Tetragonal Ba2MnTeO6 from first principles

Ba2MnTeO6 was derived from Ba2MnTeO6 (Fm-3m) by rearranging the Mn and Te atoms into a pattern of space group P4/mmm.

How was it computed?
r2SCAN: meta-GGA DFT, gave the structure
HSE06: hybrid DFT, relaxed for itself

Computing times, on virtual CPUs of a shared AMD EPYC server
Method | k-points | One run
r2SCAN | 8×8×4 | 2.2 min on 1 CPU
r2SCAN+rVV10 | 8×8×4 | 66 s on 1 CPU
HSE06 | 8×8×4 | 1.8 min on 8 CPUs
PBEsol+DMFT (w2dynamics) | 8×8×4 | not given
One run is the wall time to compute the 10-atom cell from scratch, at fixed geometry with those k-points, plus any analysis of its bands, orbitals and charges, which differs between methods. DMFT's k-points and times are for primitive cells, which can have fewer atoms, and one run covers its bands and all the iterations of its loop.

r2SCAN tends to overstate a metal's moments. The formation energy's elemental references include antiferromagnetic fcc Mn. HSE06 tends to make a metal's bands too wide and its moments too large, so a GGA is often nearer to measurement. The density of states is a broadened average over interpolated bands, and can be 20% or more from the value at the Fermi level itself. The spins were started parallel, and another order may lie lower.

Where are the atoms?
data_Ba2MnTeO6
_symmetry_space_group_name_H-M 'P4/mmm'
_symmetry_Int_Tables_number 123
_cell_length_a 4.064
_cell_length_b 4.064
_cell_length_c 8.403
_cell_angle_alpha 90
_cell_angle_beta 90
_cell_angle_gamma 90
loop_
_atom_site_label
_atom_site_fract_x
_atom_site_fract_y
_atom_site_fract_z
O1 0 0 0.2633
O2 0 0.5 0.5
O3 0 0.5 0
Mn1 0 0 0
Te1 0 0 0.5
Ba1 0.5 0.5 0.2242

What is known of its stability?
At 0 K, PBEsol in a DFT program finds no imaginary vibration at the zone centre, though the machine-learned potential MACE-MPA-0 finds it unstable, with imaginary vibration in a supercell of 40 atoms (down to 247i cm⁻¹).

What does the calculation predict?
Formation energy (eV/atom): r2SCAN gives −2.235, HSE06 gives −2.021
Spin moment per atom (μB): r2SCAN gives 0.41, HSE06 gives 0.42
Volume per atom (Å³): r2SCAN gives 13.88, HSE06 gives 13.95
Density of states at E_F (states/eV per atom): r2SCAN gives 0.10, HSE06 gives 0.09

It has no band gap in r2SCAN, and the states at the Fermi level are mainly O p and Mn d. It has none in HSE06 either. Dynamical mean-field theory (PBEsol+DMFT in w2dynamics; U = 6.8 eV and J = 0.76 eV on Mn d; a static U of 8 eV on O p and 2 eV on Te p) describes the paramagnet at 600 K. Such results depend on U and J, and some true Mott insulators stay metals. The paramagnet is a bad metal, in which d electrons of Mn scatter too strongly to form quasiparticles, so it has no mass enhancement. It has unscreened d moments of up to 4.2 μB.

What has been measured?
A sample of this composition has been made, with a cell that fits Fm-3m (Mustonen et al., 2020).